Cr3Nb5VO21 (Cm)

The starting structure is that of TiNb2O7 (Cm), with Ti replaced by Cr, and the Nb on one of its sites replaced by V.

Method
VASP relaxed the atoms and the lattice in PBE+U, with PBE PAW potentials (O, V_pv, Cr_pv, Nb_pv), a 520 eV cutoff, Gaussian smearing of 0.05 eV, U = 3.25 eV on V d, U = 3.7 eV on Cr d and 6×6×6 k-points along the computed cell's own vectors. r2SCAN was run once at that geometry, with no U, from the same starting spins. Its potential for Cr has the 3p shell in the core. The spins are collinear and spin–orbit coupling is left out, so no moment has an orbital part. An atom's moment is the part within a sphere round it, so the atoms' moments needn't add up to the cell's. In a test, such moments on V to Ni lay typically 0.2 to 0.4 μB from measured ordered moments. In a test, a search of spin orders like the one below ended with antiparallel spins for three in four known antiferromagnets, and with parallel ones for seven in eight ferromagnets.

Computing times, on virtual CPUs of a shared Intel Xeon server
Method | k-points | Work | Runs | Total CPU time
PBE+U (VASP) | 6×6×6 | 1 cell of 30 atoms, relaxed | 8 | 48 h
r2SCAN (VASP) | 6×6×6 | 1 cell of 30 atoms, fixed geometry | 1 | 15 h
A total includes any relaxation, mostly from another method's geometry, and further runs for band edges, spin states, other properties or references, whose cells and meshes can differ.

In a metal, r2SCAN tends to overstate moments. The PBE+U formation energy is against the pure elements, each relaxed by the same method but with no U on V or Cr. It includes the fitted corrections of Wang et al. (2021) that the Materials Project uses: −0.687 eV for each O, −1.700 eV for each V and −1.999 eV for each Cr. In a test on known compounds, such values lay typically 0.05 eV per atom from measured enthalpies, and over 0.18 in one case of ten. It doesn't show whether the crystal is stable against other compounds.

Structure
The crystal is monoclinic (Cm). Its 30-atom cell in extended XYZ format, in Å:
30
Lattice="0 -3.8492 0 -10.2439 1.9246 0.0639 -4.0987 1.9246 -10.3145" pbc="T T T"
O -4.044 0 -5.777
O -10.288 0 -4.315
O -10.149 1.925 -1.997
O -4.252 -1.925 -8.224
O -5.916 0 -3.894
O -8.384 0 -6.393
O -7.825 1.925 -8.436
O -6.416 -1.925 -2.07
O -1.997 0 -0.162
O -8.271 -1.925 0.051
O -10.048 1.925 -6.051
O -4.277 -1.925 -4.055
O -5.903 0 -0.051
O -4.164 -1.925 -0.081
O -2.096 0 -3.899
O -12.341 0 -6.31
O -3.959 0 -2.054
O -10.409 0 -8.27
O -8.067 1.925 -4.204
O -6.12 -1.925 -5.992
O -14.298 1.925 -10.16
V -6.406 -1.925 -3.735
Cr -4.003 0 -3.711
Cr -10.426 0 -6.373
Cr -3.872 0 -0.064
Nb -7.896 1.925 -6.613
Nb -10.49 1.925 -3.792
Nb -3.928 -1.925 -6.412
Nb -4.242 1.925 -10.302
Nb -10.553 0 -10.097

Spin moments in μB, in the same order of atoms:
PBE+U: −0.02 −0.01 0.00 0.00 −0.05 −0.02 −0.04 −0.02 −0.11 −0.02 −0.06 −0.04 −0.01 −0.27 −0.01 −0.04 −0.39 −0.05 −0.01 −0.01 −0.06 0.04 1.71 2.78 2.50 0.03 0.03 0.04 0.06 0.04
r2SCAN: −0.02 0.00 0.00 0.00 −0.02 −0.01 −0.02 −0.02 −0.04 −0.01 −0.04 −0.01 0.01 −0.21 0.01 −0.02 −0.37 −0.04 −0.01 0.00 −0.03 0.04 1.62 2.61 2.27 0.04 0.04 0.05 0.06 0.05

Results
Net spin moment of the 30-atom cell: PBE+U gives 6.00 μB, r2SCAN gives 6.00 μB
Formation energy: PBE+U gives −2.603 eV/atom
Volume: PBE+U gives 13.59 Å³ per atom

In PBE+U the state given has antiparallel spins that don't cancel, and no gap or one of under 0.1 eV. Its spins started with sizes of 3 μB on V, 4 μB on Cr and 0.6 μB on Nb. The crystal was first relaxed from a start with parallel spins, and two other patterns of signs were then tried at that geometry. The first state is the one given. The nearest other had antiparallel spins that don't cancel, with a net moment of 0.35 μB for this cell, and lay 4 meV per atom of Cr above it. So small a difference leaves the true order open. The relaxation kept the symmetry of the atoms and their starting spins. Any distortions of under 0.02 Å were then averaged out.